Relaxed structures: MgCd3S2Se2

In MgCd3S2Se2, every Cd atom was replaced by Zn, Hg or Pb. Each began in the structure of MgCd3S2Se2, and the atoms and the lattice relaxed within its symmetry.

MgZn3S2Se2 (Cm), relaxed in PBEsol (VASP):
{"group": "Cm", "cell": {"a": 13.119, "b": 3.926, "c": 6.812, "beta": 99.85}, "sites": [["Mg", "2a", 0.2578, 0, 0.7514], ["S", "2a", 0.4354, 0.5, 0.3117], ["S", "2a", 0.4458, 0, 0.8161], ["Se", "2a", 0.1809, 0.5, 0.5515], ["Se", "2a", 0.1856, 0, 0.0701], ["Zn", "2a", 0.2551, 0.5, 0.2519], ["Zn", "2a", 0.4925, 0, 0.4944], ["Zn", "2a", 0.4968, 0.5, 0.0029]]}

MgZn3S2Se2 (Cm), held on the lattice of MgCd3S2Se2, relaxed in PBEsol (VASP):
{"group": "Cm", "cell": {"a": 13.879, "b": 4.192, "c": 7.236, "beta": 100.13}, "sites": [["Mg", "2a", 0.2558, 0, 0.7503], ["S", "2a", 0.4344, 0.5, 0.3112], ["S", "2a", 0.4444, 0, 0.815], ["Se", "2a", 0.182, 0.5, 0.5504], ["Se", "2a", 0.1867, 0, 0.0726], ["Zn", "2a", 0.2541, 0.5, 0.253], ["Zn", "2a", 0.494, 0, 0.495], ["Zn", "2a", 0.4986, 0.5, 0.0024]]}
